Zr3FeCu (C2/m)

The starting structure is a calculated one from the Alexandria database (agm005854426).

Our DFT code relaxed the cell in r2SCAN, with our DFT code's soft PAW datasets, plane waves to 500 eV, Gaussian smearing of 0.1 eV. That geometry also served for the hybrid HSE06 (our DFT code) and the hybrid HSE03 (our DFT code). A copy was also relaxed with PBEsol (our DFT code).

Computing times, on virtual CPUs of a shared AMD EPYC server
Method | k-points | One run
r2SCAN (our DFT code) | 7×7×4 | 92 s on 1 CPU
r2SCAN (VASP) | 7×7×4 | not given
PBEsol (our DFT code) | 7×7×4 | 54 s on 1 CPU
r2SCAN+rVV10 (our DFT code) | 7×7×4 | 1.7 min on 2 CPUs
HSE06 (our DFT code) | 7×7×4 | 78 s on 8 CPUs
HSE03 (our DFT code) | 7×7×4 | 55 s on 8 CPUs
One run is the wall time to compute the 10-atom cell from scratch, at fixed geometry with those k-points, plus any analysis of its bands, orbitals and charges, which differs between methods.

The properties listed below are for a state with no moment on Fe. HSE06 tends to make a metal's bands too wide and its moments too large, so a GGA is often nearer to measurement. HSE03 tends to make a metal's bands too wide and its moments too large, so a GGA is often nearer to measurement. HSE03 is the screened hybrid HSE with about the range that was first printed for it, which is shorter than HSE06's. The density of states is a broadened average over interpolated bands, and can be 20% or more from the value at the Fermi level itself.

The crystal is monoclinic (C2/m). Its primitive cell in POSCAR format:
Zr3FeCu
1.0
4.4828 -2.8514 -0.0077
4.4828 2.8514 -0.0077
-4.1286 0 7.2063
Fe Cu Zr
2 2 6
Direct
0.746 0.254 0
0.254 0.746 0
0.7013 0.2987 0.5
0.2987 0.7013 0.5
0.0451 0.0451 0.2714
0.9549 0.9549 0.7286
0.2997 0.2997 0.7112
0.7003 0.7003 0.2888
0.3021 0.3021 0.1137
0.6979 0.6979 0.8863

At 0 K, PBEsol finds no imaginary vibration at the zone centre. The machine-learned potential PET-OMat-S relaxes the crystal into a higher symmetry, or very nearly so.

Property | Method and value
Formation energy (eV/atom) | r2SCAN gives 0.001, PBEsol gives −0.126
Volume per atom (Å³) | r2SCAN gives 18.40, PBEsol gives 17.84
Bulk modulus (GPa) | PBEsol gives 116
Density of states at E_F (states/eV per atom) | r2SCAN gives 0.91, HSE06 gives 0.67, PBEsol gives 0.97, HSE03 gives 0.77
Shear modulus (GPa) | PBEsol gives 24
Debye temperature from elasticity (K) | PBEsol gives 233
Highest phonon at Γ (cm⁻¹) | PBEsol gives 266

It has no band gap in r2SCAN. It has none in HSE06 or HSE03 either.